Relaxed structures: Mg4ZnCdO6

A uniaxial stress strained Mg4ZnCdO6 along [010]. Positive strain is tensile. Indices refer to the conventional cell of the ordered crystal (C2). The atoms and the rest of the lattice relaxed, so that the only stress is the imposed one.

Mg4ZnCdO6 (C2), relaxed in HSE06 (VASP):
{"group": "C2", "cell": {"a": 5.312, "b": 9.152, "c": 5.292, "beta": 109.9}, "sites": [["Cd", "2b", 0, 0.4184, 0.5], ["Mg", "2a", 0, 0.25, 0], ["Mg", "2a", 0, 0.9171, 0], ["Mg", "2b", 0, 0.0841, 0.5], ["Mg", "2b", 0, 0.7481, 0.5], ["O", "4c", 0.2315, 0.093, 0.2481], ["O", "4c", 0.2347, 0.9143, 0.7643], ["O", "4c", 0.2385, 0.742, 0.2448], ["Zn", "2a", 0, 0.5837, 0]]}

Mg4ZnCdO6 (C2), relaxed in r2SCAN (VASP):
{"group": "C2", "cell": {"a": 5.313, "b": 9.143, "c": 5.29, "beta": 109.96}, "sites": [["Cd", "2b", 0, 0.4186, 0.5], ["Mg", "2a", 0, 0.2503, 0], ["Mg", "2a", 0, 0.9172, 0], ["Mg", "2b", 0, 0.084, 0.5], ["Mg", "2b", 0, 0.7479, 0.5], ["O", "4c", 0.2305, 0.0934, 0.2479], ["O", "4c", 0.2341, 0.9141, 0.7646], ["O", "4c", 0.2379, 0.7417, 0.2442], ["Zn", "2a", 0, 0.5835, 0]]}

Mg4ZnCdO6 (C2), -1% uniaxial strain along [010], relaxed in HSE06 (VASP):
{"group": "C2", "cell": {"a": 5.329, "b": 9.06, "c": 5.307, "beta": 110.07}, "sites": [["Cd", "2b", 0, 0.4184, 0.5], ["Mg", "2a", 0, 0.2503, 0], ["Mg", "2a", 0, 0.917, 0], ["Mg", "2b", 0, 0.0839, 0.5], ["Mg", "2b", 0, 0.7482, 0.5], ["O", "4c", 0.2305, 0.093, 0.2484], ["O", "4c", 0.2349, 0.9144, 0.7645], ["O", "4c", 0.2377, 0.7421, 0.2446], ["Zn", "2a", 0, 0.5832, 0]]}

Mg4ZnCdO6 (C2), -1% uniaxial strain along [010], relaxed in PBEsol (Quantum ESPRESSO):
{"group": "C2", "cell": {"a": 5.336, "b": 9.061, "c": 5.316, "beta": 110.14}, "sites": [["Cd", "2b", 0, 0.4185, 0.5], ["Mg", "2a", 0, 0.2512, 0], ["Mg", "2a", 0, 0.9173, 0], ["Mg", "2b", 0, 0.0838, 0.5], ["Mg", "2b", 0, 0.7477, 0.5], ["O", "4c", 0.2305, 0.0929, 0.2479], ["O", "4c", 0.2352, 0.9147, 0.7644], ["O", "4c", 0.2372, 0.7418, 0.2438], ["Zn", "2a", 0, 0.5827, 0]]}

Mg4ZnCdO6 (C2), -1% uniaxial strain along [010], relaxed in r2SCAN (VASP):
{"group": "C2", "cell": {"a": 5.33, "b": 9.052, "c": 5.305, "beta": 110.11}, "sites": [["Cd", "2b", 0, 0.4186, 0.5], ["Mg", "2a", 0, 0.2506, 0], ["Mg", "2a", 0, 0.9172, 0], ["Mg", "2b", 0, 0.0839, 0.5], ["Mg", "2b", 0, 0.7481, 0.5], ["O", "4c", 0.2295, 0.0934, 0.2482], ["O", "4c", 0.2343, 0.9143, 0.7647], ["O", "4c", 0.2371, 0.7417, 0.244], ["Zn", "2a", 0, 0.583, 0]]}

Mg4ZnCdO6 (C2), +1% uniaxial strain along [010], relaxed in HSE06 (VASP):
{"group": "C2", "cell": {"a": 5.296, "b": 9.243, "c": 5.278, "beta": 109.73}, "sites": [["Cd", "2a", 0, 0.4184, 0], ["Mg", "2a", 0, 0.0843, 0], ["Mg", "2a", 0, 0.748, 0], ["Mg", "2b", 0, 0.2497, 0.5], ["Mg", "2b", 0, 0.9171, 0.5], ["O", "4c", 0.2325, 0.0931, 0.7478], ["O", "4c", 0.2345, 0.9142, 0.2641], ["O", "4c", 0.2393, 0.7419, 0.745], ["Zn", "2b", 0, 0.5842, 0.5]]}

Mg4ZnCdO6 (C2), +1% uniaxial strain along [010], relaxed in PBEsol (Quantum ESPRESSO):
{"group": "C2", "cell": {"a": 5.301, "b": 9.244, "c": 5.286, "beta": 109.82}, "sites": [["Cd", "2a", 0, 0.4185, 0], ["Mg", "2a", 0, 0.084, 0], ["Mg", "2a", 0, 0.7475, 0], ["Mg", "2b", 0, 0.2507, 0.5], ["Mg", "2b", 0, 0.9174, 0.5], ["O", "4c", 0.2326, 0.093, 0.7471], ["O", "4c", 0.2349, 0.9145, 0.2639], ["O", "4c", 0.2387, 0.7417, 0.7442], ["Zn", "2b", 0, 0.5836, 0.5]]}

Mg4ZnCdO6 (C2), +1% uniaxial strain along [010], relaxed in r2SCAN (VASP):
{"group": "C2", "cell": {"a": 5.296, "b": 9.235, "c": 5.275, "beta": 109.8}, "sites": [["Cd", "2a", 0, 0.4186, 0], ["Mg", "2a", 0, 0.0842, 0], ["Mg", "2a", 0, 0.7478, 0], ["Mg", "2b", 0, 0.25, 0.5], ["Mg", "2b", 0, 0.9172, 0.5], ["O", "4c", 0.2315, 0.0935, 0.7476], ["O", "4c", 0.2339, 0.914, 0.2644], ["O", "4c", 0.2387, 0.7416, 0.7444], ["Zn", "2b", 0, 0.5839, 0.5]]}

Mg4ZnCdO6 (C2), +2% uniaxial strain along [010], relaxed in HSE06 (VASP):
{"group": "C2", "cell": {"a": 5.279, "b": 9.334, "c": 5.263, "beta": 109.53}, "sites": [["Cd", "2a", 0, 0.4184, 0], ["Mg", "2a", 0, 0.0845, 0], ["Mg", "2a", 0, 0.7479, 0], ["Mg", "2b", 0, 0.2494, 0.5], ["Mg", "2b", 0, 0.9171, 0.5], ["O", "4c", 0.2334, 0.0931, 0.7475], ["O", "4c", 0.2343, 0.914, 0.2639], ["O", "4c", 0.2401, 0.7419, 0.7452], ["Zn", "2b", 0, 0.5847, 0.5]]}

Mg4ZnCdO6 (C2), +2% uniaxial strain along [010], relaxed in PBEsol (Quantum ESPRESSO):
{"group": "C2", "cell": {"a": 5.284, "b": 9.336, "c": 5.271, "beta": 109.64}, "sites": [["Cd", "2a", 0, 0.4186, 0], ["Mg", "2a", 0, 0.0841, 0], ["Mg", "2a", 0, 0.7473, 0], ["Mg", "2b", 0, 0.2504, 0.5], ["Mg", "2b", 0, 0.9175, 0.5], ["O", "4c", 0.2336, 0.093, 0.7467], ["O", "4c", 0.2348, 0.9143, 0.2637], ["O", "4c", 0.2395, 0.7416, 0.7445], ["Zn", "2b", 0, 0.5842, 0.5]]}

Mg4ZnCdO6 (C2), +2% uniaxial strain along [010], relaxed in r2SCAN (VASP):
{"group": "C2", "cell": {"a": 5.28, "b": 9.326, "c": 5.261, "beta": 109.62}, "sites": [["Cd", "2a", 0, 0.4186, 0], ["Mg", "2a", 0, 0.0845, 0], ["Mg", "2a", 0, 0.7478, 0], ["Mg", "2b", 0, 0.2497, 0.5], ["Mg", "2b", 0, 0.9172, 0.5], ["O", "4c", 0.2325, 0.0935, 0.7473], ["O", "4c", 0.2337, 0.9139, 0.2641], ["O", "4c", 0.2395, 0.7415, 0.7447], ["Zn", "2b", 0, 0.5843, 0.5]]}

Mg4ZnCdO6 (C2), +2% uniaxial strain along [010], other dimensions held, relaxed in HSE06 (VASP):
{"group": "C2", "cell": {"a": 5.312, "b": 9.334, "c": 5.292, "beta": 109.91}, "sites": [["Cd", "2a", 0, 0.4184, 0], ["Mg", "2a", 0, 0.0844, 0], ["Mg", "2a", 0, 0.7479, 0], ["Mg", "2b", 0, 0.2494, 0.5], ["Mg", "2b", 0, 0.9171, 0.5], ["O", "4c", 0.233, 0.0931, 0.7481], ["O", "4c", 0.2346, 0.9142, 0.2643], ["O", "4c", 0.2396, 0.7419, 0.7452], ["Zn", "2b", 0, 0.5846, 0.5]]}

Mg4ZnCdO6 (C2), +2% uniaxial strain along [010], other dimensions held, relaxed in PBEsol (Quantum ESPRESSO):
{"group": "C2", "cell": {"a": 5.319, "b": 9.336, "c": 5.301, "beta": 109.99}, "sites": [["Cd", "2a", 0, 0.4186, 0], ["Mg", "2a", 0, 0.0841, 0], ["Mg", "2a", 0, 0.7473, 0], ["Mg", "2b", 0, 0.2504, 0.5], ["Mg", "2b", 0, 0.9174, 0.5], ["O", "4c", 0.2331, 0.0929, 0.7473], ["O", "4c", 0.2352, 0.9145, 0.2641], ["O", "4c", 0.2391, 0.7417, 0.7445], ["Zn", "2b", 0, 0.584, 0.5]]}

Mg4ZnCdO6 (C2), +2% uniaxial strain along [010], other dimensions held, relaxed in r2SCAN (VASP):
{"group": "C2", "cell": {"a": 5.313, "b": 9.326, "c": 5.29, "beta": 109.96}, "sites": [["Cd", "2a", 0, 0.4186, 0], ["Mg", "2a", 0, 0.0844, 0], ["Mg", "2a", 0, 0.7477, 0], ["Mg", "2b", 0, 0.2497, 0.5], ["Mg", "2b", 0, 0.9172, 0.5], ["O", "4c", 0.2321, 0.0934, 0.7479], ["O", "4c", 0.2341, 0.9141, 0.2645], ["O", "4c", 0.239, 0.7416, 0.7447], ["Zn", "2b", 0, 0.5842, 0.5]]}
